Tetragonal ZrTiFe2Ir2In2 from first principles

ZrTiFe2Ir2In2 was built from ZrTiFe2Ir2Al2 (P-4m2) by replacing Al by In.

How was it computed?
We optimised the atoms and lattice with plane-wave r2SCAN in VASP, keeping the symmetry. We then ran the hybrid HSE06 (VASP) on the result. For comparison we relaxed it with PBEsol (VASP) and the machine-learned potential PET-OMat-S.

Computing times, on virtual CPUs of a shared Intel Xeon server
Method | k-points | One run
r2SCAN (VASP) | 8×8×6 | not given
r2SCAN (GPAW) | 8×8×6 | 2.7 min on 8 CPUs
PBEsol (VASP) | 8×8×6 | not given
HLE17 (VASP) | 8×8×6 | not given
revTPSS (VASP) | 8×8×6 | not given
HSE06 (VASP) | 8×8×6 | not given
HSE12 (VASP) | 5×5×3 | not given
PET-OMat-S | n/a | under 1 s on 1 CPU
One run is the wall time to compute the 8-atom cell from scratch, at fixed geometry with those k-points, plus any analysis of its bands, orbitals and charges, which differs between methods. HSE06 (VASP) takes its exact exchange from every second k-point along each axis.

The properties listed below are for a state with no moment on Fe. Spin-orbit coupling is left out of the properties listed below, though the crystal holds Ir. The density of states is a broadened average over interpolated bands, and can be 20% or more from the value at the Fermi level itself.

Where are the atoms?
data_ZrTiFe2Ir2In2
_symmetry_space_group_name_H-M 'P-4m2'
_symmetry_Int_Tables_number 115
_cell_length_a 4.44
_cell_length_b 4.44
_cell_length_c 6.3
_cell_angle_alpha 90
_cell_angle_beta 90
_cell_angle_gamma 90
loop_
_atom_site_label
_atom_site_fract_x
_atom_site_fract_y
_atom_site_fract_z
In1 0.5 0.5 0
In2 0 0 0.5
Ti1 0.5 0.5 0.5
Fe1 0 0.5 0.2604
Zr1 0 0 0
Ir1 0.5 0 0.259

What does the calculation predict?
Property | Method and value
Band gap (eV) | r2SCAN gives 0.02, HSE06 gives 1.07, PBEsol gives 0.00
Formation energy (eV/atom) | r2SCAN gives −0.339, PBEsol gives −0.378, PET-OMat-S gives −0.338
Volume per atom (Å³) | r2SCAN gives 15.53, PBEsol gives 15.20, PET-OMat-S gives 15.89
Bulk modulus (GPa) | PET-OMat-S gives 159
Density of states at E_F (states/eV per atom) | PBEsol gives 0.29

The r2SCAN gap is so narrow that the bands may be crossed or inverted. The hybrid HSE12 in the program VASP disagrees on the band gap, giving 1.52 eV.

What is known of its stability?
At 0 K, PET-OMat-S finds no imaginary vibration in a supercell of 64 atoms.